Y2Ga3InN6 (P2/m)

This crystal was derived from Y2Sc3InN6 (P2/m; itself made from ScN by substitution) by replacing Sc by Ga.

Method
Structure relaxed by r2SCAN in the program VASP. Also run on that structure: the hybrid HSE06 (VASP). Relaxed separately: PBE (VASP) and the machine-learned potential PET-OMat-S+D3(BJ).

Computing times, on virtual CPUs of a shared server
Method | k-points | One run
r2SCAN (VASP) | 4×7×3 | 5.6 min on 2 CPUs
PBE (VASP) | 4×7×3 | 2.8 min on 1 CPU
rSCAN (VASP) | 4×7×3 | 6.2 min on 2 CPUs
HSE06 (VASP) | 2×4×2 | 13 min on 4 CPUs
PET-OMat-S+D3(BJ) | n/a | under 1 s on 1 CPU
One run is the wall time to compute the 12-atom cell from scratch, at fixed geometry with those k-points, plus any analysis of its bands, orbitals and charges, which differs between methods.

A machine-learned potential finds that this structure, once disturbed, distorts and gains at least 159 meV per atom.

Structure
data_Y2Ga3InN6
_symmetry_space_group_name_H-M 'P2/m'
_symmetry_Int_Tables_number 10
_cell_length_a 5.645
_cell_length_b 3.193
_cell_length_c 8.02
_cell_angle_alpha 90
_cell_angle_beta 92.55
_cell_angle_gamma 90
loop_
_atom_site_label
_atom_site_fract_x
_atom_site_fract_y
_atom_site_fract_z
N1 0.6759 0 0.1326
N2 0.2085 0.5 0.1894
N3 0 0 0.5
N4 0.5 0.5 0.5
Ga1 0.5 0.5 0
Ga2 0.2941 0 0.3421
Y1 0.1936 0.5 0.6761
In1 0 0 0

Y has 6 N at 2.28 to 2.56 Å; In has 6 N at 2.16 to 2.47 Å.

Properties
Property | Method and value
Band gap (eV) | r2SCAN gives 0.67, HSE06 gives 1.19, PBE gives 0.27
Formation energy (eV/atom) | r2SCAN gives −0.643, PBE gives −0.423, PET-OMat-S+D3(BJ) gives −0.619
Volume per atom (Å³) | r2SCAN gives 12.03, PBE gives 12.33, PET-OMat-S+D3(BJ) gives 11.96
Bulk modulus (GPa) | PET-OMat-S+D3(BJ) gives 146
Harmonic-mean electron mass (m_e) | r2SCAN gives 0.141

In r2SCAN the gap is indirect; the valence edge is mainly N p.

Stability
At 0 K, PET-OMat-S+D3(BJ) finds it unstable, with imaginary vibration at the zone centre (down to 313i cm⁻¹).